Relaxed structures: Ta2BP

Films of Ta2BP with (11-20) faces were cut to different thicknesses. Each has the bulk's composition, and bare surfaces. Indices refer to the conventional cell of the ordered crystal (R-3m). The in-plane lattice was held at the bulk's, and all atoms relaxed.

Ta2BP (R-3m), relaxed in r2SCAN+rVV10:
{"group": "R-3m", "cell": {"a": 3.353, "c": 17.292}, "sites": [["B", "3a", 0, 0, 0], ["P", "3b", 0, 0, 0.5], ["Ta", "6c", 0, 0, 0.2645]]}

The (11-20) surface of Ta2BP (R-3m), 5.0 Å film, relaxed in r2SCAN+rVV10:
12
Lattice="6.0824 -0.0085 0 -1.8396 5.5067 0 0 0 16.3331" pbc="T T F"
P 3.041 -0.004 6.216
B -0.92 2.753 6.568
Ta 0.868 1.285 6.686
Ta 3.374 4.213 6.686
B 0 0 8.167
Ta 4.222 1.393 8.167
P 2.121 2.749 8.167
Ta 0.021 4.105 8.167
Ta 0.868 1.285 9.647
Ta 3.374 4.213 9.647
B -0.92 2.753 9.766
P 3.041 -0.004 10.117

The (11-20) surface of Ta2BP (R-3m), 6.7 Å film, relaxed in r2SCAN+rVV10:
16
Lattice="6.0824 -0.0085 0 -1.8396 5.5067 0 0 0 17.9997" pbc="T T F"
P 3.041 -0.004 6.178
B -0.92 2.753 6.547
Ta 0.88 1.247 6.733
Ta 3.363 4.251 6.733
Ta 4.253 1.415 8.091
P 2.121 2.749 8.137
Ta -0.01 4.083 8.091
B 0 0 8.259
B -0.92 2.753 9.741
P 3.041 -0.004 9.862
Ta 0.91 1.33 9.909
Ta 3.333 4.169 9.909
Ta 4.282 1.497 11.266
Ta -0.04 4.001 11.266
B 0 0 11.453
P 2.121 2.749 11.822

The (11-20) surface of Ta2BP (R-3m), 8.3 Å film, relaxed in r2SCAN+rVV10:
20
Lattice="6.0824 -0.0085 0 -1.8396 5.5067 0 0 0 19.6662" pbc="T T F"
P 3.041 -0.004 6.19
B -0.92 2.753 6.519
Ta 0.885 1.261 6.712
Ta 3.358 4.237 6.712
Ta 4.279 1.422 8.073
P 2.121 2.749 8.126
Ta -0.036 4.076 8.073
B 0 0 8.226
P 3.041 -0.004 9.833
Ta 0.822 1.346 9.833
B -0.92 2.753 9.833
Ta 3.421 4.152 9.833
B 0 0 11.44
P 2.121 2.749 11.541
Ta 4.279 1.422 11.594
Ta -0.036 4.076 11.594
Ta 0.885 1.261 12.954
Ta 3.358 4.237 12.954
B -0.92 2.753 13.147
P 3.041 -0.004 13.476

The (11-20) surface of Ta2BP (R-3m), 10.0 Å film, relaxed in r2SCAN+rVV10:
24
Lattice="6.0824 -0.0085 0 -1.8396 5.5067 0 0 0 21.3328" pbc="T T F"
P 3.041 -0.004 6.171
B -0.92 2.753 6.508
Ta 0.877 1.261 6.694
Ta 3.366 4.238 6.694
Ta 4.28 1.416 8.063
P 2.121 2.749 8.122
Ta -0.037 4.082 8.063
B 0 0 8.214
P 3.041 -0.004 9.833
Ta 0.825 1.304 9.805
B -0.92 2.753 9.818
Ta 3.417 4.194 9.805
B 0 0 11.515
Ta 4.337 1.441 11.528
P 2.121 2.749 11.5
Ta -0.094 4.057 11.528
B -0.92 2.753 13.119
P 3.041 -0.004 13.211
Ta 0.883 1.329 13.27
Ta 3.36 4.169 13.27
Ta 4.286 1.484 14.639
Ta -0.043 4.014 14.639
B 0 0 14.825
P 2.121 2.749 15.162
